Relaxed structures: ZrTiGe2

In ZrTiGe2, every Ti atom was replaced by Nb, Hf or Ta. Each began in the structure of ZrTiGe2, and the atoms and the lattice relaxed within its symmetry.

ZrHfGe2 (Pmmn), held on the lattice of ZrTiGe2, relaxed in PBE (GPAW):
{"group": "Pmmn", "origin": 2, "cell": {"a": 3.829, "b": 7.536, "c": 4.948}, "sites": [["Ge", "4e", 0.25, 0.0003, 0.7454], ["Hf", "2b", 0.25, 0.75, 0.2883], ["Zr", "2a", 0.25, 0.25, 0.2105]]}
